Relaxed structures: GaNbS4

In GaNbS4, every S atom was replaced by O, Se or Te. Each began in the structure of GaNbS4, and the atoms and the lattice relaxed within its symmetry.

GaNbS4 (P2/m), unstable to distortion according to a learned potential, relaxed in PBE+D3(BJ) (VASP):
{"group": "P2/m", "cell": {"a": 5.526, "b": 3.415, "c": 6.187, "beta": 92.44}, "sites": [["Ga", "1f", 0, 0.5, 0.5], ["Nb", "1a", 0, 0, 0], ["S", "2m", 0.2423, 0, 0.6699], ["S", "2n", 0.2698, 0.5, 0.1561]]}

GaNbSe4 (P2/m), held on the lattice of GaNbS4, relaxed in PBE+D3(BJ) (VASP):
{"group": "P2/m", "cell": {"a": 5.512, "b": 3.421, "c": 6.185, "beta": 92.54}, "sites": [["Ga", "1f", 0, 0.5, 0.5], ["Nb", "1a", 0, 0, 0], ["Se", "2m", 0.27, 0, 0.6748], ["Se", "2n", 0.2941, 0.5, 0.1705]]}
